Relaxed structures: MnIn2S2Se2

One point defect at a time was put into MnIn2S2Se2: S vacancy; Mn-on-In antisite (site 1 of 2). The perfect cell has 35 atoms. Its lattice was held, and the atoms relaxed.

MnIn2S2Se2 (C2), spin-polarized, relaxed in r2SCAN:
{"group": "C2", "cell": {"a": 8.053, "b": 11.386, "c": 5.703, "beta": 134.17}, "sites": [["In", "2a", 0, 0.5069, 0], ["In", "2b", 0, 0.2603, 0.5], ["Mn", "2a", 0, 0.9995, 0], ["S", "4c", 0.2428, 0.8799, 0.9894], ["Se", "4c", 0.2347, 0.6398, 0.5143]]}

MnIn2S2Se2 (C2), spin-polarized, relaxed in PBEsol:
{"group": "C2", "cell": {"a": 7.909, "b": 11.26, "c": 5.595, "beta": 134.25}, "sites": [["In", "2a", 0, 0.5071, 0], ["In", "2b", 0, 0.26, 0.5], ["Mn", "2a", 0, 0.999, 0], ["S", "4c", 0.2323, 0.8786, 0.9754], ["Se", "4c", 0.2312, 0.6414, 0.5227]]}

A neutral S vacancy in MnIn2S2Se2 (C2), 35-atom cell, spin-polarized, relaxed in r2SCAN:
34
Lattice="3.9346 -5.6929 -8.1744 3.9346 5.6929 -8.1744 8.0995 5.6929 4.1033" pbc="T T T"
Se 7.948 1.311 -14.121
S 14.036 4.398 -12.251
In 7.626 -0.352 -12.047
In 6.155 -2.405 -10.517
In 9.897 2.887 -10.295
Se 7.733 1.514 -10.15
Mn 3.973 -5.548 -8.217
S 6.01 -1.406 -8.162
S 5.877 4.333 -8.234
S 9.872 4.255 -8.166
In 7.868 5.795 -8.212
Mn 11.554 5.876 -8.173
In 3.98 0.014 -8.138
Mn 7.975 0.001 -8.126
Se 8.205 1.619 -6.168
Se 12.199 7.225 -6.176
Se 3.812 1.597 -6.076
Se 12.062 1.787 -6.12
In 6.003 2.989 -6.125
Se 7.844 7.261 -6.056
In 10.015 8.676 -6.119
S 5.983 -1.388 -4.173
Mn 4.009 0.01 -4.072
In 8.006 0.06 -4.112
S 2.005 -1.343 -3.995
S 6.029 4.317 -4.041
S 10.032 4.291 -4.026
Mn 8.022 5.667 -4.048
Se 4.246 1.601 -2.108
Se 8.231 7.33 -2.097
Se 7.862 1.601 -2.016
In 10.105 2.926 -1.931
S 6.085 4.378 -0.007
In 8.106 5.85 0.045

A neutral S vacancy in MnIn2S2Se2 (C2), 35-atom cell, spin-polarized, relaxed in PBEsol:
34
Lattice="3.8651 -5.6302 -8.0103 3.8651 5.6302 -8.0103 7.9543 5.6302 4.0199" pbc="T T T"
Se 7.865 1.314 -13.875
S 13.82 4.328 -11.97
In 7.454 -0.326 -11.818
In 5.997 -2.377 -10.301
In 9.722 2.856 -10.092
Se 7.533 1.523 -9.91
Mn 3.909 -5.513 -8.063
S 5.768 4.278 -8.124
In 7.758 5.747 -8.057
In 3.9 0.027 -7.965
Mn 7.825 -0.009 -7.963
S 9.75 4.201 -7.954
Mn 11.487 5.714 -7.983
S 5.919 -1.405 -7.939
Se 8.117 1.621 -6.078
Se 12.046 7.164 -6.078
Se 11.761 1.776 -5.957
In 5.901 2.962 -6.001
In 9.832 8.564 -6.017
Se 3.686 1.609 -5.916
Se 7.632 7.203 -5.907
S 5.843 -1.38 -4.147
Mn 3.932 0.009 -3.992
In 7.867 0.057 -4.033
S 9.81 4.24 -4.003
Mn 7.864 5.606 -3.971
S 1.993 -1.34 -3.865
S 5.929 4.272 -3.904
Se 4.21 1.622 -2.113
Se 8.139 7.266 -2.091
Se 7.672 1.567 -1.92
In 9.915 2.894 -1.903
S 5.94 4.315 -0.075
In 7.953 5.784 0.04

A neutral Mn-on-In antisite (site 1 of 2) in MnIn2S2Se2 (C2), 35-atom cell, spin-polarized, relaxed in r2SCAN:
{"group": "C2", "cell": {"a": 18.144, "b": 11.386, "c": 12.704, "beta": 134.39}, "sites": [["In", "2b", 0, 0.8394, 0.5], ["In", "4c", 0.0991, 0.5925, 0.3991], ["In", "4c", 0.0992, 0.3374, 0.9], ["In", "4c", 0.1971, 0.8418, 0.2952], ["In", "4c", 0.2007, 0.0932, 0.8006], ["Mn", "2a", 0, 0.098, 0], ["Mn", "2a", 0, 0.5995, 0], ["Mn", "4c", 0.1008, 0.1022, 0.3996], ["Mn", "4c", 0.2032, 0.5984, 0.803], ["S", "4c", 0.0453, 0.7196, 0.1953], ["S", "4c", 0.0495, 0.2135, 0.1977], ["S", "4c", 0.1487, 0.2205, 0.5979], ["S", "4c", 0.1532, 0.7183, 0.6043], ["S", "4c", 0.2454, 0.7197, 0.9947], ["Se", "4c", 0.0491, 0.9619, 0.7133], ["Se", "4c", 0.0522, 0.4602, 0.6875], ["Se", "4c", 0.1439, 0.9675, 0.0821], ["Se", "4c", 0.1503, 0.4592, 0.1154], ["Se", "4c", 0.2498, 0.4601, 0.4853]]}

A neutral Mn-on-In antisite (site 1 of 2) in MnIn2S2Se2 (C2), 35-atom cell, spin-polarized, relaxed in PBEsol:
{"group": "C2", "cell": {"a": 17.788, "b": 11.26, "c": 12.475, "beta": 134.41}, "sites": [["In", "2b", 0, 0.8399, 0.5], ["In", "4c", 0.0986, 0.5917, 0.3989], ["In", "4c", 0.0997, 0.3375, 0.9015], ["In", "4c", 0.1957, 0.8424, 0.2937], ["In", "4c", 0.2006, 0.0936, 0.8003], ["Mn", "2a", 0, 0.0982, 0], ["Mn", "2a", 0, 0.6, 0], ["Mn", "4c", 0.1014, 0.1028, 0.3997], ["Mn", "4c", 0.2038, 0.5986, 0.8037], ["S", "4c", 0.0396, 0.7204, 0.1893], ["S", "4c", 0.0528, 0.213, 0.1994], ["S", "4c", 0.1447, 0.2223, 0.5924], ["S", "4c", 0.1577, 0.7189, 0.6098], ["S", "4c", 0.2403, 0.7208, 0.9887], ["Se", "4c", 0.0478, 0.961, 0.7173], ["Se", "4c", 0.0541, 0.4579, 0.6844], ["Se", "4c", 0.1421, 0.968, 0.0759], ["Se", "4c", 0.1497, 0.4579, 0.1208], ["Se", "4c", 0.2493, 0.9585, 0.5189]]}
